Relaxed structures: Sc3Zr

Films of Sc3Zr with (11-20) faces were cut to different thicknesses. Each has the bulk's composition, and bare surfaces. The in-plane lattice was held at the bulk's, and all atoms relaxed.

Sc3Zr (P-6m2), relaxed in r2SCAN:
{"group": "P-6m2", "cell": {"a": 3.305, "c": 10.35}, "sites": [["Sc", "1a", 0, 0, 0], ["Sc", "2h", "1/3", "2/3", 0.2554], ["Zr", "1b", 0, 0, 0.5]]}

The (11-20) surface of Sc3Zr (P-6m2), 4.9 Å film, relaxed in r2SCAN:
12
Lattice="10.3503 0 0 0 5.7239 0 0 0 16.2522" pbc="T T F"
Sc 2.738 0.727 6.537
Sc 7.613 0.727 6.537
Zr 5.175 3.017 6.618
Sc 0 3.212 6.556
Sc 0 0.315 8.126
Sc 2.647 3.674 8.126
Sc 7.703 3.674 8.126
Zr 5.175 5.593 8.126
Zr 5.175 3.017 9.635
Sc 2.738 0.727 9.715
Sc 7.613 0.727 9.715
Sc 0 3.212 9.696

The (11-20) surface of Sc3Zr (P-6m2), 4.9 Å film, relaxed in PBEsol:
12
Lattice="10.1586 0 0 0 5.6321 0 0 0 16.2522" pbc="T T F"
Sc 2.687 0.73 6.558
Sc 7.472 0.73 6.558
Zr 5.079 2.967 6.641
Sc 0 3.126 6.57
Sc 0 0.279 8.126
Sc 2.587 3.633 8.126
Sc 7.572 3.633 8.126
Zr 5.079 5.51 8.126
Zr 5.079 2.967 9.611
Sc 2.687 0.73 9.694
Sc 7.472 0.73 9.694
Sc 0 3.126 9.682

The (11-20) surface of Sc3Zr (P-6m2), 6.5 Å film, relaxed in r2SCAN:
16
Lattice="10.3503 0 0 0 5.7239 0 0 0 17.8784" pbc="T T F"
Sc 2.784 0.77 6.504
Sc 7.567 0.77 6.504
Sc 0 3.048 6.48
Zr 5.175 3.11 6.643
Sc 0 0.197 8.155
Sc 2.587 3.707 8.165
Sc 7.763 3.707 8.165
Zr 5.175 5.68 8.24
Zr 5.175 2.818 9.639
Sc 2.587 0.845 9.714
Sc 7.763 0.845 9.714
Sc 0 3.058 9.724
Zr 5.175 0.248 11.235
Sc 0 0.186 11.398
Sc 2.784 3.632 11.375
Sc 7.567 3.632 11.375

The (11-20) surface of Sc3Zr (P-6m2), 6.5 Å film, relaxed in PBEsol:
16
Lattice="10.1586 0 0 0 5.6321 0 0 0 17.8784" pbc="T T F"
Sc 2.705 0.773 6.54
Sc 7.454 0.773 6.54
Sc 0 2.991 6.518
Zr 5.079 3.028 6.688
Sc 0 0.167 8.17
Sc 2.535 3.657 8.182
Sc 7.623 3.657 8.182
Zr 5.079 5.603 8.234
Zr 5.079 2.787 9.645
Sc 2.535 0.841 9.696
Sc 7.623 0.841 9.696
Sc 0 2.983 9.709
Zr 5.079 0.212 11.19
Sc 2.705 3.589 11.338
Sc 7.454 3.589 11.338
Sc 0 0.175 11.361

The (11-20) surface of Sc3Zr (P-6m2), 8.1 Å film, relaxed in r2SCAN:
20
Lattice="10.3503 0 0 0 5.7239 0 0 0 19.5045" pbc="T T F"
Sc 2.833 0.772 6.484
Sc 7.518 0.772 6.484
Sc 0 3.053 6.47
Zr 5.175 3.101 6.652
Sc 0 0.168 8.079
Sc 2.607 3.727 8.109
Sc 7.743 3.727 8.109
Zr 5.175 5.658 8.231
Sc 2.6 0.878 9.752
Sc 7.751 0.878 9.752
Zr 5.175 2.869 9.752
Sc 0 3.023 9.752
Zr 5.175 5.658 11.273
Sc 0 0.168 11.426
Sc 2.607 3.727 11.395
Sc 7.743 3.727 11.395
Zr 5.175 3.101 12.852
Sc 2.833 0.772 13.02
Sc 7.518 0.772 13.02
Sc 0 3.053 13.035

The (11-20) surface of Sc3Zr (P-6m2), 8.1 Å film, relaxed in PBEsol:
20
Lattice="10.1586 0 0 0 5.6321 0 0 0 19.5045" pbc="T T F"
Sc 2.758 0.784 6.543
Sc 7.4 0.784 6.543
Sc 0 2.974 6.519
Zr 5.079 3.031 6.716
Sc 0 0.134 8.113
Sc 2.549 3.685 8.145
Sc 7.61 3.685 8.145
Zr 5.079 5.574 8.257
Sc 2.544 0.88 9.752
Sc 7.614 0.88 9.752
Zr 5.079 2.823 9.752
Sc 0 2.922 9.752
Zr 5.079 5.574 11.247
Sc 0 0.134 11.392
Sc 2.549 3.685 11.36
Sc 7.61 3.685 11.36
Zr 5.079 3.031 12.789
Sc 2.758 0.784 12.962
Sc 7.4 0.784 12.962
Sc 0 2.974 12.986

The (11-20) surface of Sc3Zr (P-6m2), 9.8 Å film, relaxed in r2SCAN:
24
Lattice="10.3503 0 0 0 5.7239 0 0 0 21.1306" pbc="T T F"
Sc 0 3.016 6.449
Sc 2.828 0.789 6.487
Sc 7.522 0.789 6.487
Zr 5.175 3.117 6.642
Sc 0 0.151 8.076
Sc 2.598 3.74 8.112
Sc 7.753 3.74 8.112
Zr 5.175 5.634 8.231
Sc 2.628 0.9 9.709
Sc 7.722 0.9 9.709
Zr 5.175 2.854 9.706
Sc 0 2.987 9.694
Sc 0 0.125 11.437
Sc 2.628 3.762 11.422
Sc 7.722 3.762 11.422
Zr 5.175 5.716 11.425
Zr 5.175 2.772 12.9
Sc 2.598 0.879 13.019
Sc 7.753 0.879 13.019
Sc 0 3.013 13.054
Zr 5.175 0.255 14.489
Sc 2.828 3.651 14.644
Sc 7.522 3.651 14.644
Sc 0 0.154 14.682

The (11-20) surface of Sc3Zr (P-6m2), 9.8 Å film, relaxed in PBEsol:
24
Lattice="10.1586 0 0 0 5.6321 0 0 0 21.1306" pbc="T T F"
Sc 2.772 0.786 6.546
Sc 7.387 0.786 6.546
Sc 0 2.952 6.504
Zr 5.079 3.066 6.704
Sc 0 0.126 8.107
Sc 2.546 3.686 8.154
Sc 7.612 3.686 8.154
Zr 5.079 5.566 8.279
Sc 2.563 0.894 9.722
Sc 7.596 0.894 9.722
Zr 5.079 2.814 9.732
Sc 0 2.904 9.71
Sc 0 0.088 11.421
Sc 2.563 3.71 11.408
Sc 7.596 3.71 11.408
Zr 5.079 5.63 11.398
Zr 5.079 2.75 12.852
Sc 2.546 0.87 12.976
Sc 7.612 0.87 12.976
Sc 0 2.943 13.024
Zr 5.079 0.25 14.427
Sc 0 0.136 14.627
Sc 2.772 3.602 14.585
Sc 7.387 3.602 14.585
